Relaxed structures: Cr5Al8

In Cr5Al8, one Al atom in 16 (next to 9 Al and 3 Cr) was replaced by Ga or Sn. All runs used one cell of 26 atoms, in which the atoms and the lattice relaxed.

Ga substituting for Al (next to 9 Al and 3 Cr) in Cr5Al8 (R3m), 1 in 16, spin-polarized, relaxed in PBEsol:
{"group": "R3m", "cell": {"a": 12.737, "c": 7.7}, "sites": [["Al", "9b", 0.0973, 0.5486, 0.0866], ["Al", "9b", 0.145, 0.0725, 0.2162], ["Al", "9b", 0.214, 0.428, 0.234], ["Al", "18c", 0.0023, 0.3807, 0.472], ["Cr", "3a", 0, 0, 0.957], ["Cr", "9b", 0.0729, 0.1458, 0.7512], ["Cr", "9b", 0.1037, 0.5518, 0.7215], ["Cr", "9b", 0.2198, 0.4396, 0.5728], ["Ga", "3a", 0, 0, 0.5024]]}

Sn substituting for Al (next to 9 Al and 3 Cr) in Cr5Al8 (R3m), 1 in 16, spin-polarized, relaxed in PBEsol:
{"group": "R3m", "cell": {"a": 12.903, "c": 7.741}, "sites": [["Al", "9b", 0.0942, 0.5471, 0.0841], ["Al", "9b", 0.1479, 0.074, 0.2104], ["Al", "9b", 0.2122, 0.4243, 0.2328], ["Al", "18c", 0.0022, 0.3801, 0.4707], ["Cr", "3a", 0, 0, 0.9619], ["Cr", "9b", 0.0739, 0.1478, 0.7641], ["Cr", "9b", 0.1039, 0.5519, 0.7218], ["Cr", "9b", 0.2193, 0.4385, 0.5701], ["Sn", "3a", 0, 0, 0.502]]}
